MgIn2SiO6 (R3)

MgIn2SiO6 was built from ZnIn2GeO6 (R3) by replacing Ge by Si, then replacing Zn by Mg.

How was it computed?
Structure relaxed by r2SCAN in our DFT code. Also run on that structure: the hybrid HSE06 (VASP). Relaxed separately: PBEsol (our DFT code).

Computing times, on virtual CPUs of a shared AMD EPYC server
Method | k-points | One run
r2SCAN (our DFT code) | 6×6×6 | 40 s on 1 CPU
PBEsol (our DFT code) | 6×6×6 | 24 s on 1 CPU
MVS (VASP) | 6×6×6 | not given
B3LYP (our DFT code) | 3×3×3 | 38 s on 1 CPU
HSE06 (VASP) | 3×3×3 | not given
RPA@r2SCAN (VASP) | n/a | not given
One run is the wall time to compute the 10-atom cell from scratch, at fixed geometry with those k-points, plus any analysis of its bands, orbitals and charges, which differs between methods. The RPA's time for a cell covers about twenty starts of its program, on the primitive cell and several k-meshes, which count as one run.

Where are the atoms?
{"space_group": "R3 (No. 146, hexagonal axes)", "abc_angstrom": [5.165, 5.165, 13.492], "angles": [90, 90, 120], "sites": [["O", "9b", 0.0394, 0.6308, 0.2769], ["O", "9b", 0.0672, 0.3509, 0.1211], ["Mg", "3a", 0, 0, 0.0156], ["Si", "3a", 0, 0, 0.5247], ["In", "3a", 0, 0, 0.2358], ["In", "3a", 0, 0, 0.7405]]}

Mg has 6 O at 2.01 to 2.19 Å; In has 6 O at 2.09 to 2.27 Å; Si has 6 O at 1.79 to 1.84 Å.

What does the calculation predict?
Band gap (eV): r2SCAN gives 3.04, HSE06 gives 4.06, PBEsol gives 2.33
Formation energy (eV/atom): r2SCAN gives −2.341, PBEsol gives −2.177
Volume per atom (Å³): r2SCAN gives 10.39, PBEsol gives 10.42
Mean static permittivity: r2SCAN gives 12.2, PBEsol gives 12.9
Bulk modulus (GPa): PBEsol gives 158
Harmonic-mean electron mass (m_e): r2SCAN gives 0.309, PBEsol gives 0.283

In r2SCAN the gap is nearly direct; the valence edge is mainly O p; the conduction edge is mainly In s and O s.

What is known of its stability?
At 0 K, r2SCAN finds no imaginary vibration at the zone centre. The RPA's numerical error is about 5 meV per atom in a crystal with a clear gap and 15 in one without, or at times three times that, so it doesn't resolve smaller differences. In RPA@r2SCAN (VASP), at the r2SCAN geometry, this crystal's formation energy from the elements is −2.387 eV/atom.